Relaxed structures: Mg7Al

One point defect at a time was put into Mg7Al: Mg vacancy (next to 12 Mg); Mg interstitial. The perfect cell has 40 atoms. Its lattice was held, and the atoms relaxed.

Mg7Al (I4/mmm), relaxed in r2SCAN:
{"group": "I4/mmm", "cell": {"a": 4.419, "c": 17.734}, "sites": [["Al", "2b", 0, 0, 0.5], ["Mg", "2a", 0, 0, 0], ["Mg", "4e", 0, 0, 0.2485], ["Mg", "8g", 0, 0.5, 0.1193]]}

Mg7Al (I4/mmm), relaxed in PBEsol:
{"group": "I4/mmm", "cell": {"a": 4.412, "c": 17.752}, "sites": [["Al", "2b", 0, 0, 0.5], ["Mg", "2a", 0, 0, 0], ["Mg", "4e", 0, 0, 0.2487], ["Mg", "8g", 0, 0.5, 0.1197]]}

A neutral Mg vacancy (next to 12 Mg) in Mg7Al (I4/mmm), 40-atom cell, relaxed in r2SCAN:
{"group": "I4", "cell": {"a": 9.88, "c": 17.734}, "sites": [["Al", "2a", 0, 0, 0.5009], ["Al", "8c", 0.0998, 0.3002, 0.0003], ["Mg", "2a", 0, 0, 0.0003], ["Mg", "2a", 0, 0, 0.2487], ["Mg", "4b", 0, 0.5, 0.1203], ["Mg", "4b", 0, 0.5, 0.3799], ["Mg", "8c", 0.0982, 0.2916, 0.7484], ["Mg", "8c", 0.0988, 0.8011, 0.8808], ["Mg", "8c", 0.0996, 0.3019, 0.2517], ["Mg", "8c", 0.1, 0.3012, 0.4997], ["Mg", "8c", 0.1, 0.7992, 0.618], ["Mg", "8c", 0.1003, 0.7999, 0.12], ["Mg", "8c", 0.1011, 0.7996, 0.3806]]}

A neutral Mg vacancy (next to 12 Mg) in Mg7Al (I4/mmm), 40-atom cell, relaxed in PBEsol:
{"group": "I4", "cell": {"a": 9.867, "c": 17.752}, "sites": [["Al", "2a", 0, 0, 0.5004], ["Al", "8c", 0.1001, 0.3002, 0.0003], ["Mg", "2a", 0, 0, 0.0006], ["Mg", "2a", 0, 0, 0.2489], ["Mg", "4b", 0, 0.5, 0.1206], ["Mg", "4b", 0, 0.5, 0.3795], ["Mg", "8c", 0.0977, 0.29, 0.7488], ["Mg", "8c", 0.0986, 0.8012, 0.8805], ["Mg", "8c", 0.0991, 0.3022, 0.2513], ["Mg", "8c", 0.0996, 0.7998, 0.6185], ["Mg", "8c", 0.1001, 0.3011, 0.4996], ["Mg", "8c", 0.1005, 0.7998, 0.1204], ["Mg", "8c", 0.1013, 0.7994, 0.3801]]}

A neutral Mg interstitial in Mg7Al (I4/mmm), 40-atom cell, relaxed in r2SCAN:
{"group": "I4", "cell": {"a": 9.88, "c": 17.734}, "sites": [["Al", "2a", 0, 0, 0.351], ["Al", "8c", 0.0982, 0.2997, 0.0111], ["Mg", "2a", 0, 0, 0.0136], ["Mg", "2a", 0, 0, 0.2077], ["Mg", "2a", 0, 0, 0.5066], ["Mg", "2a", 0, 0, 0.7565], ["Mg", "4b", 0, 0.5, 0.1317], ["Mg", "4b", 0, 0.5, 0.3829], ["Mg", "8c", 0.0872, 0.7998, 0.8881], ["Mg", "8c", 0.0927, 0.2812, 0.2619], ["Mg", "8c", 0.096, 0.3084, 0.5061], ["Mg", "8c", 0.0966, 0.2981, 0.7548], ["Mg", "8c", 0.0995, 0.7973, 0.6286], ["Mg", "8c", 0.1066, 0.7868, 0.1222], ["Mg", "8c", 0.1206, 0.7708, 0.3925]]}

A neutral Mg interstitial in Mg7Al (I4/mmm), 40-atom cell, relaxed in PBEsol:
{"group": "I4", "cell": {"a": 9.867, "c": 17.752}, "sites": [["Al", "2a", 0, 0, 0.3509], ["Al", "8c", 0.0985, 0.2996, 0.0113], ["Mg", "2a", 0, 0, 0.0135], ["Mg", "2a", 0, 0, 0.2074], ["Mg", "2a", 0, 0, 0.5068], ["Mg", "2a", 0, 0, 0.7566], ["Mg", "4b", 0, 0.5, 0.1319], ["Mg", "4b", 0, 0.5, 0.3826], ["Mg", "8c", 0.0867, 0.7995, 0.8881], ["Mg", "8c", 0.0928, 0.2819, 0.2616], ["Mg", "8c", 0.0958, 0.3083, 0.5061], ["Mg", "8c", 0.0968, 0.2981, 0.7549], ["Mg", "8c", 0.0991, 0.7975, 0.6288], ["Mg", "8c", 0.1072, 0.7864, 0.1225], ["Mg", "8c", 0.1213, 0.7703, 0.3921]]}
